Ag2ZnF4 (Aem2)

This crystal was built from Ag2ZnCl4 (I-4) by rearranging the Zn and Ag atoms into a pattern of space group Aem2, then replacing Cl by F.

Structure relaxed by PBEsol in the program VASP. Also run on that structure: the hybrid HSE06 (VASP) and r2SCAN (VASP). Relaxed separately: the machine-learned potential PET-MAD-S 1.6.

Computing times, on virtual CPUs of a shared AMD EPYC server
Method | k-points | One run
PBEsol (VASP) | 5×5×4 | 2.6 min on 6 CPUs
r2SCAN (VASP) | 5×5×4 | 5.7 min on 6 CPUs
HSE06 (VASP) | 3×3×2 | 6.2 min on 16 CPUs
PET-MAD-S 1.6 | n/a | under 1 s on 1 CPU
One run is the wall time to compute the 14-atom cell from scratch, at fixed geometry with those k-points, plus any analysis of its bands, orbitals and charges, which differs between methods.

Property | Method and value
Band gap (eV) | PBEsol gives 1.04, HSE06 gives 2.80, r2SCAN gives 1.49
Formation energy (eV/atom) | PBEsol gives −1.363, PET-MAD-S 1.6 gives −1.633
Volume per atom (Å³) | PBEsol gives 15.07, PET-MAD-S 1.6 gives 15.71
Harmonic-mean electron mass (m_e) | PBEsol gives 0.635

In PBEsol the gap is nearly direct; the valence edge is mainly Ag d and F p; the conduction edge is mainly Ag d and Ag s.

At 0 K, PET-MAD-S 1.6 finds it unstable, with imaginary vibration at the zone centre (down to 51i cm⁻¹).

The crystal is orthorhombic, Aem2 (No. 39), with a = 7.164 Å, b = 6.288 Å, c = 9.368 Å. Its sites are F 4c (0.069, 1/4, 0.597), 4c (0.355, 1/4, 0.109), 8d (0.209, 0.018, 0.865); Zn 4a (0, 0, 0.489); Ag 4b (1/2, 0, 0.456), 4c (0.619, 1/4, 0.219). Zn has 4 F at 1.90 to 1.93 Å; Ag has 4 F at 2.15 to 2.50 Å.